Computed properties of Pt4S5Te3 (Pm)

The starting structure is that of PtS2 (P-3m1), with 3/8 of the S replaced by Te in one ordered arrangement.

Method
r2SCAN+D3(BJ): meta-GGA DFT (our DFT code), gave the structure
HSE06+D3(BJ): hybrid DFT (our DFT code), at the r2SCAN+D3(BJ) geometry
rVV10: plane-wave DFT (our DFT code), relaxed for itself
LDA: plane-wave DFT (VASP), at the r2SCAN+D3(BJ) geometry

Computing times, on virtual CPUs of a shared Intel Xeon server
Method | k-points | One run
r2SCAN+D3(BJ) (our DFT code) | 5×8×3 | 3.2 min on 1 CPU
r2SCAN+D3(BJ) (VASP) | 5×8×3 | not given
rVV10 (our DFT code) | 5×8×3 | 2.2 min on 1 CPU
LDA (VASP) | 5×8×3 | not given
r2SCAN+D3(BJ)-ATM+SOC (our DFT code) | 5×8×3 | 2.9 min on 4 CPUs
TASK (VASP) | 5×8×3 | not given
HSE06+D3(BJ) (our DFT code) | 5×8×3 | 2.5 min on 6 CPUs
One run is the wall time to compute the 12-atom cell from scratch, at fixed geometry with those k-points, plus any analysis of its bands, orbitals and charges, which differs between methods.

The formation energy's elemental references include the S8 molecule. HSE06+D3(BJ) tends to make a metal's bands too wide and its moments too large, so a GGA is often nearer to measurement. The density of states is a broadened average over interpolated bands, and can be 20% or more from the value at the Fermi level itself.

Structure
data_Pt4S5Te3
_symmetry_space_group_name_H-M 'Pm'
_symmetry_Int_Tables_number 6
_cell_length_a 6.448
_cell_length_b 3.739
_cell_length_c 10.397
_cell_angle_alpha 90
_cell_angle_beta 91.5
_cell_angle_gamma 90
loop_
_atom_site_label
_atom_site_fract_x
_atom_site_fract_y
_atom_site_fract_z
S1 0.1663 0.5 0.6173
S2 0.3368 0 0.8719
S3 0.1801 0.5 0.1122
S4 0.6576 0 0.6327
S5 0.8198 0.5 0.4057
Te1 0.3185 0 0.3692
Te2 0.8372 0.5 0.8559
Te3 0.6823 0 0.1277
Pt1 0.0244 0 0.993
Pt2 0.9854 0 0.5127
Pt3 0.4949 0.5 0.9904
Pt4 0.4969 0.5 0.5114

Properties
Formation energy (eV/atom): r2SCAN+D3(BJ) gives −0.440, rVV10 gives −0.384
Volume per atom (Å³): r2SCAN+D3(BJ) gives 20.88, rVV10 gives 21.86
Density of states within 0.4 eV of E_F (states/eV per atom): r2SCAN+D3(BJ) gives 0.23, HSE06+D3(BJ) gives 0.14, rVV10 gives 0.31, LDA gives 0.30

It has no band gap in r2SCAN+D3(BJ), and the states at the Fermi level are mainly S p and Pt d. It has none in HSE06+D3(BJ) either.